V3NbAl2N2 (P3m1)

V3NbAl2N2 was derived from Ti3NbAl2N2 (P3m1) by replacing Ti by V.

The geometry is from r2SCAN (VASP, 520 eV cutoff) under symmetry constraints. Values from PBEsol (VASP) and the machine-learned potential PET-MAD-S 1.6 follow a separate relaxation.

Computing times, on virtual CPUs of a shared Intel Xeon server
Method | k-points | One run
r2SCAN (VASP) | 15×15×3 | not given
PBEsol (VASP) | 15×15×3 | not given
rSCAN (GPAW) | 15×15×3 | 4.3 min on 8 CPUs
PET-MAD-S 1.6 | n/a | under 1 s on 1 CPU
One run is the wall time to compute the 8-atom cell from scratch, at fixed geometry with those k-points, plus any analysis of its bands, orbitals and charges, which differs between methods.

Optical values are for the mean permittivity over polarisations, from direct transitions, broadened by 0.1 eV or more, and lack excitons, local fields and phonons. They have a k-mesh of their own (22×22×4), which can leave them a few per cent off. Free electrons have Gaussian fillings of 0.2 eV here, and an assumed damping of 0.1 eV. In tests on known metals, the reflectance of orange or red light was typically 5 points off, but up to 30 in coloured ones such as copper and gold. In tests on known crystals, the index and extinction at 193 nm were typically 0.1 off, and at times 0.6. The density of states is a broadened average over interpolated bands, and can be 20% or more from the value at the Fermi level itself.

{"space_group": "P3m1 (No. 156)", "abc_angstrom": [2.886, 2.886, 13.477], "angles": [90, 90, 120], "sites": [["N", "1c", 0.6667, 0.3333, 0.4064], ["N", "1c", 0.6667, 0.3333, 0.9224], ["Al", "1a", 0, 0, 0.6472], ["Al", "1b", 0.3333, 0.6667, 0.1652], ["V", "1a", 0, 0, 0.0073], ["V", "1a", 0, 0, 0.3244], ["V", "1b", 0.3333, 0.6667, 0.4886], ["Nb", "1b", 0.3333, 0.6667, 0.8176]]}

Property | r2SCAN | PBEsol | PET-MAD-S 1.6
Formation energy (eV/atom) | −0.868 | −0.880 | −0.835
Volume per atom (Å³) | 12.15 | 12.04 | 12.19
Reflectance at 589 nm (%) | 45.7 | 50.7 | n/a
Refractive index at 589 nm | 3.72 | 4.19 | n/a
Extinction coefficient at 193 nm | 2.49 | 2.64 | n/a
Bulk modulus (GPa) | n/a | n/a | 160
Density of states at E_F (states/eV per atom) | 0.56 | 0.61 | n/a

It has no band gap in r2SCAN, and the states at the Fermi level are mainly V d.

At 0 K, PET-MAD-S 1.6 finds no imaginary vibration in a supercell of 32 atoms.